Relaxed structures: B4AsN3

In B4AsN3, every B atom was replaced by Al, Ga or In. Each began in the structure of B4AsN3, and the atoms and the lattice relaxed within its symmetry.

B4AsN3 (P-43m), relaxed in PBE (GPAW):
{"group": "P-43m", "cell": {"a": 3.97}, "sites": [["As", "1a", 0, 0, 0], ["B", "4e", 0.2739, 0.2739, 0.7261], ["N", "3c", 0, 0.5, 0.5]]}

Ga4AsN3 (P-43m), relaxed in PBE (GPAW):
{"group": "P-43m", "cell": {"a": 4.897}, "sites": [["As", "1a", 0, 0, 0], ["Ga", "4e", 0.2727, 0.2727, 0.7273], ["N", "3c", 0, 0.5, 0.5]]}

Ga4AsN3 (P-43m), relaxed in LDA (CP2K):
{"group": "P-43m", "cell": {"a": 4.773}, "sites": [["As", "1a", 0, 0, 0], ["Ga", "4e", 0.2731, 0.2731, 0.7269], ["N", "3c", 0, 0.5, 0.5]]}
